Monoclinic CuSO3 from first principles

CuSO3 was built from AgSO3 (P21/m; itself made from AgTeO3 by substitution) by replacing Ag by Cu.

How was it computed?
PBE+D3(BJ): plane-wave DFT (Quantum ESPRESSO), gave the structure
LDA+U: plane-wave DFT (VASP; U = 7 eV on Cu d), at the PBE+D3(BJ) geometry

Computing times, on virtual CPUs of a shared server
Method | k-points | One run
PBE+D3(BJ) (Quantum ESPRESSO) | 4×3×3 | 3.4 min on 8 CPUs
LDA+U (VASP) | 4×3×3 | not given
One run is the wall time to compute the 20-atom cell from scratch, at fixed geometry with those k-points, plus any analysis of its bands, orbitals and charges, which differs between methods.

A machine-learned potential finds that this structure, once disturbed, distorts and gains at least 288 meV per atom. The formation energy's elemental references include the S8 molecule.

Where are the atoms?
The crystal is monoclinic (P21/m). Its primitive cell in POSCAR format:
CuSO3
1.0
5.1306 0 0.5521
0 6.5771 0
-0.6194 0 7.1036
O S Cu
12 4 4
Direct
0.2441 0.5523 0.8879
0.7998 0.0601 0.7156
0.527 0.75 0.4581
0.8743 0.75 0.0006
0.2441 0.9477 0.8879
0.1257 0.25 0.9994
0.7998 0.4399 0.7156
0.2002 0.9399 0.2844
0.7559 0.0523 0.1121
0.7559 0.4477 0.1121
0.2002 0.5601 0.2844
0.473 0.25 0.5419
0.39 0.75 0.269
0.61 0.25 0.731
0 0 0
0 0.5 0
0 0.5 0.5
0 0 0.5
0.6706 0.25 0.3118
0.3294 0.75 0.6882

What does the calculation predict?
Property | Method and value
Band gap (eV) | PBE+D3(BJ) gives 0.47, LDA+U gives 1.09
Formation energy (eV/atom) | PBE+D3(BJ) gives −0.550
Volume per atom (Å³) | PBE+D3(BJ) gives 12.10
Harmonic-mean electron mass (m_e) | PBE+D3(BJ) gives 0.541

In PBE+D3(BJ) the gap is direct; the valence edge is mainly Cu d and O p; the conduction edge is mainly O p and S s. The machine-learned potential MACE-MPA-0+D3(BJ) disagrees on the formation energy, giving −0.743 eV/atom.

What is known of its stability?
At 0 K, the machine-learned potential MACE-MPA-0+D3(BJ) finds it unstable, with imaginary vibration at the zone centre (down to 399i cm⁻¹).